Relaxed structures: GaAl2P3

In GaAl2P3, every Ga atom was replaced by B or In. Each began in the structure of GaAl2P3, and the atoms and the lattice relaxed within its symmetry.

GaAl2P3 (Immm), relaxed in rev-vdW-DF2 (VASP):
{"group": "Immm", "cell": {"a": 3.601, "b": 5.065, "c": 10.89}, "sites": [["Al", "4j", 0, 0.5, 0.1652], ["Ga", "2b", 0, 0.5, 0.5], ["P", "2c", 0, 0, 0.5], ["P", "4i", 0, 0, 0.1721]]}

GaAl2P3 (Immm), relaxed in MS0 (VASP):
{"group": "Immm", "cell": {"a": 3.576, "b": 5.03, "c": 10.907}, "sites": [["Al", "4j", 0, 0.5, 0.1643], ["Ga", "2b", 0, 0.5, 0.5], ["P", "2c", 0, 0, 0.5], ["P", "4i", 0, 0, 0.1738]]}

GaAl2P3 (Immm), relaxed in HSE03 (our DFT code):
{"group": "Immm", "cell": {"a": 3.587, "b": 5.053, "c": 10.796}, "sites": [["Al", "4j", 0, 0.5, 0.1654], ["Ga", "2b", 0, 0.5, 0.5], ["P", "2c", 0, 0, 0.5], ["P", "4i", 0, 0, 0.1712]]}

BAl2P3 (Immm), unstable to distortion according to a learned potential, relaxed in r2SCAN (our DFT code):
{"group": "Immm", "cell": {"a": 3.242, "b": 4.937, "c": 10.598}, "sites": [["Al", "4j", 0, 0.5, 0.1741], ["B", "2b", 0, 0.5, 0.5], ["P", "2c", 0, 0, 0.5], ["P", "4i", 0, 0, 0.1405]]}

BAl2P3 (Immm), unstable to distortion according to a learned potential, relaxed in PBEsol (our DFT code) (doubtful: it relaxed to a cell whose proportions differ from the given one's by over 8%):
{"group": "Immm", "cell": {"a": 3.083, "b": 4.836, "c": 11.032}, "sites": [["Al", "4j", 0, 0.5, 0.1795], ["B", "2b", 0, 0.5, 0.5], ["P", "2c", 0, 0, 0.5], ["P", "4i", 0, 0, 0.1337]]}

BAl2P3 (Immm), unstable to distortion according to a learned potential, relaxed in rev-vdW-DF2 (VASP):
{"group": "Immm", "cell": {"a": 3.174, "b": 4.911, "c": 10.878}, "sites": [["Al", "4j", 0, 0.5, 0.1766], ["B", "2b", 0, 0.5, 0.5], ["P", "2c", 0, 0, 0.5], ["P", "4i", 0, 0, 0.1372]]}

BAl2P3 (Immm), unstable to distortion according to a learned potential, relaxed in MS0 (VASP):
{"group": "Immm", "cell": {"a": 3.223, "b": 4.995, "c": 10.485}, "sites": [["Al", "4j", 0, 0.5, 0.1699], ["B", "2b", 0, 0.5, 0.5], ["P", "2c", 0, 0, 0.5], ["P", "4i", 0, 0, 0.1374]]}

BAl2P3 (Immm), unstable to distortion according to a learned potential, relaxed in HSE06 (our DFT code):
{"group": "Immm", "cell": {"a": 3.221, "b": 4.915, "c": 10.593}, "sites": [["Al", "4j", 0, 0.5, 0.1742], ["B", "2b", 0, 0.5, 0.5], ["P", "2c", 0, 0, 0.5], ["P", "4i", 0, 0, 0.1379]]}

BAl2P3 (Immm), unstable to distortion according to a learned potential, relaxed in HSE03 (our DFT code):
{"group": "Immm", "cell": {"a": 3.151, "b": 4.859, "c": 10.875}, "sites": [["Al", "4j", 0, 0.5, 0.1778], ["B", "2b", 0, 0.5, 0.5], ["P", "2c", 0, 0, 0.5], ["P", "4i", 0, 0, 0.1359]]}

InAl2P3 (Immm), unstable to distortion according to a learned potential, relaxed in r2SCAN (our DFT code):
{"group": "Immm", "cell": {"a": 3.659, "b": 5.216, "c": 11.127}, "sites": [["Al", "4j", 0, 0.5, 0.1652], ["In", "2b", 0, 0.5, 0.5], ["P", "2c", 0, 0, 0.5], ["P", "4i", 0, 0, 0.1818]]}

InAl2P3 (Immm), unstable to distortion according to a learned potential, relaxed in PBEsol (our DFT code):
{"group": "Immm", "cell": {"a": 3.637, "b": 5.185, "c": 11.103}, "sites": [["Al", "4j", 0, 0.5, 0.1637], ["In", "2b", 0, 0.5, 0.5], ["P", "2c", 0, 0, 0.5], ["P", "4i", 0, 0, 0.1821]]}

InAl2P3 (Immm), unstable to distortion according to a learned potential, relaxed in rev-vdW-DF2 (VASP):
{"group": "Immm", "cell": {"a": 3.663, "b": 5.226, "c": 11.197}, "sites": [["Al", "4j", 0, 0.5, 0.164], ["In", "2b", 0, 0.5, 0.5], ["P", "2c", 0, 0, 0.5], ["P", "4i", 0, 0, 0.1829]]}

InAl2P3 (Immm), unstable to distortion according to a learned potential, relaxed in MS0 (VASP):
{"group": "Immm", "cell": {"a": 3.649, "b": 5.2, "c": 11.148}, "sites": [["Al", "4j", 0, 0.5, 0.1646], ["In", "2b", 0, 0.5, 0.5], ["P", "2c", 0, 0, 0.5], ["P", "4i", 0, 0, 0.1838]]}

InAl2P3 (Immm), unstable to distortion according to a learned potential, relaxed in HSE06 (our DFT code):
{"group": "Immm", "cell": {"a": 3.648, "b": 5.186, "c": 11.111}, "sites": [["Al", "4j", 0, 0.5, 0.1651], ["In", "2b", 0, 0.5, 0.5], ["P", "2c", 0, 0, 0.5], ["P", "4i", 0, 0, 0.182]]}

InAl2P3 (Immm), unstable to distortion according to a learned potential, relaxed in HSE03 (our DFT code):
{"group": "Immm", "cell": {"a": 3.654, "b": 5.192, "c": 11.119}, "sites": [["Al", "4j", 0, 0.5, 0.165], ["In", "2b", 0, 0.5, 0.5], ["P", "2c", 0, 0, 0.5], ["P", "4i", 0, 0, 0.1821]]}

InAl2P3 (Immm), unstable to distortion according to a learned potential, relaxed in LDA (CP2K):
{"group": "Immm", "cell": {"a": 3.621, "b": 5.16, "c": 11.039}, "sites": [["Al", "4j", 0, 0.5, 0.1639], ["In", "2b", 0, 0.5, 0.5], ["P", "2c", 0, 0, 0.5], ["P", "4i", 0, 0, 0.1821]]}

InAl2P3 (Immm), held on the lattice of GaAl2P3, relaxed in r2SCAN (our DFT code):
{"group": "Immm", "cell": {"a": 3.595, "b": 5.053, "c": 10.808}, "sites": [["Al", "4j", 0, 0.5, 0.1642], ["In", "2b", 0, 0.5, 0.5], ["P", "2c", 0, 0, 0.5], ["P", "4i", 0, 0, 0.1816]]}

InAl2P3 (Immm), held on the lattice of GaAl2P3, relaxed in PBEsol (our DFT code):
{"group": "Immm", "cell": {"a": 3.575, "b": 5.032, "c": 10.785}, "sites": [["Al", "4j", 0, 0.5, 0.163], ["In", "2b", 0, 0.5, 0.5], ["P", "2c", 0, 0, 0.5], ["P", "4i", 0, 0, 0.1818]]}

InAl2P3 (Immm), held on the lattice of GaAl2P3, relaxed in rev-vdW-DF2 (VASP):
{"group": "Immm", "cell": {"a": 3.601, "b": 5.065, "c": 10.892}, "sites": [["Al", "4j", 0, 0.5, 0.1632], ["In", "2b", 0, 0.5, 0.5], ["P", "2c", 0, 0, 0.5], ["P", "4i", 0, 0, 0.1824]]}

InAl2P3 (Immm), held on the lattice of GaAl2P3, relaxed in MS0 (VASP):
{"group": "Immm", "cell": {"a": 3.576, "b": 5.03, "c": 10.907}, "sites": [["Al", "4j", 0, 0.5, 0.1632], ["In", "2b", 0, 0.5, 0.5], ["P", "2c", 0, 0, 0.5], ["P", "4i", 0, 0, 0.1834]]}

InAl2P3 (Immm), held on the lattice of GaAl2P3, relaxed in HSE06 (our DFT code):
{"group": "Immm", "cell": {"a": 3.582, "b": 5.046, "c": 10.789}, "sites": [["Al", "4j", 0, 0.5, 0.1641], ["In", "2b", 0, 0.5, 0.5], ["P", "2c", 0, 0, 0.5], ["P", "4i", 0, 0, 0.1816]]}

InAl2P3 (Immm), held on the lattice of GaAl2P3, relaxed in HSE03 (our DFT code):
{"group": "Immm", "cell": {"a": 3.587, "b": 5.052, "c": 10.797}, "sites": [["Al", "4j", 0, 0.5, 0.164], ["In", "2b", 0, 0.5, 0.5], ["P", "2c", 0, 0, 0.5], ["P", "4i", 0, 0, 0.1818]]}
